Relaxed structures: Ag2CuIn2

In Ag2CuIn2, every In atom was replaced by Al, Ru or Sn. Each began in the structure of Ag2CuIn2, and the atoms and the lattice relaxed within its symmetry.

Ag2CuIn2 (I4/mmm), unstable to distortion according to a learned potential, relaxed in PBEsol (our DFT code):
{"group": "I4/mmm", "cell": {"a": 3.2, "c": 18.047}, "sites": [["Ag", "4e", 0, 0, 0.0781], ["Cu", "2b", 0, 0, 0.5], ["In", "4e", 0, 0, 0.3167]]}

Ag2CuIn2 (I4/mmm), unstable to distortion according to a learned potential, relaxed in vdW-DF3-opt1 (Quantum ESPRESSO):
{"group": "I4/mmm", "cell": {"a": 3.205, "c": 18.088}, "sites": [["Ag", "4e", 0, 0, 0.0781], ["Cu", "2b", 0, 0, 0.5], ["In", "4e", 0, 0, 0.3165]]}

Ag2CuIn2 (I4/mmm), unstable to distortion according to a learned potential, relaxed in HISS (our DFT code):
{"group": "I4/mmm", "cell": {"a": 3.213, "c": 18.571}, "sites": [["Ag", "4e", 0, 0, 0.0787], ["Cu", "2b", 0, 0, 0.5], ["In", "4e", 0, 0, 0.315]]}

Ag2CuIn2 (I4/mmm), unstable to distortion according to a learned potential, relaxed in HSE06 (our DFT code):
{"group": "I4/mmm", "cell": {"a": 3.224, "c": 18.607}, "sites": [["Ag", "4e", 0, 0, 0.0781], ["Cu", "2b", 0, 0, 0.5], ["In", "4e", 0, 0, 0.3153]]}

Ag2CuAl2 (I4/mmm), unstable to distortion according to a learned potential, relaxed in r2SCAN (our DFT code):
{"group": "I4/mmm", "cell": {"a": 3.354, "c": 13.739}, "sites": [["Ag", "4e", 0, 0, 0.1022], ["Al", "4e", 0, 0, 0.3069], ["Cu", "2b", 0, 0, 0.5]]}

Ag2CuAl2 (I4/mmm), unstable to distortion according to a learned potential, relaxed in PBEsol (our DFT code):
{"group": "I4/mmm", "cell": {"a": 3.35, "c": 13.59}, "sites": [["Ag", "4e", 0, 0, 0.1025], ["Al", "4e", 0, 0, 0.3078], ["Cu", "2b", 0, 0, 0.5]]}

Ag2CuAl2 (I4/mmm), unstable to distortion according to a learned potential, relaxed in vdW-DF3-opt1 (Quantum ESPRESSO):
{"group": "I4/mmm", "cell": {"a": 3.372, "c": 13.531}, "sites": [["Ag", "4e", 0, 0, 0.103], ["Al", "4e", 0, 0, 0.3079], ["Cu", "2b", 0, 0, 0.5]]}

Ag2CuAl2 (I4/mmm), unstable to distortion according to a learned potential, relaxed in HISS (our DFT code):
{"group": "I4/mmm", "cell": {"a": 3.367, "c": 13.89}, "sites": [["Ag", "4e", 0, 0, 0.1026], ["Al", "4e", 0, 0, 0.3058], ["Cu", "2b", 0, 0, 0.5]]}

Ag2CuAl2 (I4/mmm), unstable to distortion according to a learned potential, relaxed in HSE06 (our DFT code):
{"group": "I4/mmm", "cell": {"a": 3.385, "c": 13.818}, "sites": [["Ag", "4e", 0, 0, 0.1029], ["Al", "4e", 0, 0, 0.3063], ["Cu", "2b", 0, 0, 0.5]]}

Ag2CuRu2 (I4/mmm), relaxed in PBEsol (our DFT code):
{"group": "I4/mmm", "cell": {"a": 2.744, "c": 19.083}, "sites": [["Ag", "4e", 0, 0, 0.0967], ["Cu", "2b", 0, 0, 0.5], ["Ru", "4e", 0, 0, 0.2923]]}

Ag2CuRu2 (I4/mmm), relaxed in vdW-DF3-opt1 (Quantum ESPRESSO):
{"group": "I4/mmm", "cell": {"a": 2.753, "c": 19.151}, "sites": [["Ag", "4e", 0, 0, 0.0967], ["Cu", "2b", 0, 0, 0.5], ["Ru", "4e", 0, 0, 0.2922]]}

Ag2CuRu2 (I4/mmm), relaxed in HISS (our DFT code):
{"group": "I4/mmm", "cell": {"a": 2.744, "c": 19.576}, "sites": [["Ag", "4e", 0, 0, 0.0988], ["Cu", "2b", 0, 0, 0.5], ["Ru", "4e", 0, 0, 0.2897]]}

Ag2CuRu2 (I4/mmm), relaxed in HSE06 (our DFT code):
{"group": "I4/mmm", "cell": {"a": 2.754, "c": 19.543}, "sites": [["Ag", "4e", 0, 0, 0.0985], ["Cu", "2b", 0, 0, 0.5], ["Ru", "4e", 0, 0, 0.2901]]}

Ag2CuSn2 (I4/mmm), relaxed in PBEsol (our DFT code):
{"group": "I4/mmm", "cell": {"a": 3.108, "c": 19.894}, "sites": [["Ag", "4e", 0, 0, 0.0746], ["Cu", "2b", 0, 0, 0.5], ["Sn", "4e", 0, 0, 0.3216]]}

Ag2CuSn2 (I4/mmm), relaxed in vdW-DF3-opt1 (Quantum ESPRESSO):
{"group": "I4/mmm", "cell": {"a": 3.119, "c": 19.987}, "sites": [["Ag", "4e", 0, 0, 0.0744], ["Cu", "2b", 0, 0, 0.5], ["Sn", "4e", 0, 0, 0.3216]]}

Ag2CuSn2 (I4/mmm), relaxed in HISS (our DFT code):
{"group": "I4/mmm", "cell": {"a": 3.134, "c": 20.68}, "sites": [["Ag", "4e", 0, 0, 0.074], ["Cu", "2b", 0, 0, 0.5], ["Sn", "4e", 0, 0, 0.325]]}

Ag2CuSn2 (I4/mmm), relaxed in HSE06 (our DFT code):
{"group": "I4/mmm", "cell": {"a": 3.145, "c": 20.59}, "sites": [["Ag", "4e", 0, 0, 0.0739], ["Cu", "2b", 0, 0, 0.5], ["Sn", "4e", 0, 0, 0.3244]]}

Ag2CuAl2 (I4/mmm), held on the lattice of Ag2CuIn2, relaxed in r2SCAN (our DFT code):
{"group": "I4/mmm", "cell": {"a": 3.219, "c": 18.342}, "sites": [["Ag", "4e", 0, 0, 0.0878], ["Al", "4e", 0, 0, 0.3045], ["Cu", "2b", 0, 0, 0.5]]}

Ag2CuAl2 (I4/mmm), held on the lattice of Ag2CuIn2, relaxed in PBEsol (our DFT code):
{"group": "I4/mmm", "cell": {"a": 3.2, "c": 18.046}, "sites": [["Ag", "4e", 0, 0, 0.0876], ["Al", "4e", 0, 0, 0.308], ["Cu", "2b", 0, 0, 0.5]]}

Ag2CuAl2 (I4/mmm), held on the lattice of Ag2CuIn2, relaxed in vdW-DF3-opt1 (Quantum ESPRESSO):
{"group": "I4/mmm", "cell": {"a": 3.205, "c": 18.084}, "sites": [["Ag", "4e", 0, 0, 0.0873], ["Al", "4e", 0, 0, 0.3078], ["Cu", "2b", 0, 0, 0.5]]}

Ag2CuAl2 (I4/mmm), held on the lattice of Ag2CuIn2, relaxed in HISS (our DFT code):
{"group": "I4/mmm", "cell": {"a": 3.213, "c": 18.57}, "sites": [["Ag", "4e", 0, 0, 0.089], ["Al", "4e", 0, 0, 0.3073], ["Cu", "2b", 0, 0, 0.5]]}

Ag2CuAl2 (I4/mmm), held on the lattice of Ag2CuIn2, relaxed in HSE06 (our DFT code):
{"group": "I4/mmm", "cell": {"a": 3.224, "c": 18.608}, "sites": [["Ag", "4e", 0, 0, 0.0885], ["Al", "4e", 0, 0, 0.308], ["Cu", "2b", 0, 0, 0.5]]}
